Crystal record: SnZnSe2 (Cm)

SnZnSe2 was built from CdZnSe2 (Cm) by replacing Cd by Sn.

Structure relaxed by HSE06 in our DFT code. Relaxed separately: r2SCAN (our DFT code) and the machine-learned potential PET-OMAD-S.

Computing times, on virtual CPUs of a shared AMD EPYC server
Method | k-points | One run
HSE06 (our DFT code) | 4×4×2 | 2.6 min on 2 CPUs
r2SCAN (our DFT code) | 7×7×4 | 3.6 min on 1 CPU
DSH (VASP) | 4×4×2 | not given
PET-OMAD-S | n/a | under 1 s on 1 CPU
One run is the wall time to compute the 8-atom cell from scratch, at fixed geometry with those k-points, plus any analysis of its bands, orbitals and charges, which differs between methods. One run of DSH (VASP) leaves out the run for its permittivity. Semilocal runs correct the energies, forces and stresses of HSE06 (our DFT code) for a coarse k-mesh, and a single run's time leaves them out.

The cell's proportions changed by 34% as it relaxed. A machine-learned potential finds that this structure, once disturbed, distorts and gains at least 20 meV per atom. The HSE06 k-mesh is coarse, which can put its gap about 0.05 eV off.

The crystal is monoclinic (Cm). Its primitive cell in extended XYZ format, in Å:
8
Lattice="6.6318 -2.034 -0.7281 6.6318 2.034 -0.7281 -1.9241 0 8.686" pbc="T T T"
Zn 5.708 0 3.779
Zn 2.09 0 5.986
Se 9.219 0 6.56
Se 6.579 0 1.358
Se 3.179 0 3.693
Se -0.327 0 5.67
Sn 0.354 0 0.183
Sn 9.357 0 1.184

Zn has 4 Se at 2.42 to 2.57 Å; Sn has 3 Se at 2.62 to 2.81 Å.

At 0 K, HSE06 finds no imaginary vibration at the zone centre, though PBEsol in our DFT code finds almost no stiffness against one strain.

Property | HSE06 | r2SCAN | PET-OMAD-S
Band gap (eV) | 1.55 | 1.14 | n/a
Formation energy (eV/atom) | −0.533 | −0.529 | −0.433
Volume per atom (Å³) | 28.58 | 28.16 | 26.96
Harmonic-mean electron mass (m_e) | n/a | 0.679 | n/a
Harmonic-mean hole mass (m_e) | n/a | 0.61 | n/a
Highest TO phonon at Γ (cm⁻¹) | 230 | 231 | 223

In HSE06 the gap is indirect. BEEF-vdW in the program VASP disagrees on the harmonic-mean hole mass, giving 0.87 m_e. PBEsol in our DFT code disagrees on the band gap, giving 0.72 eV.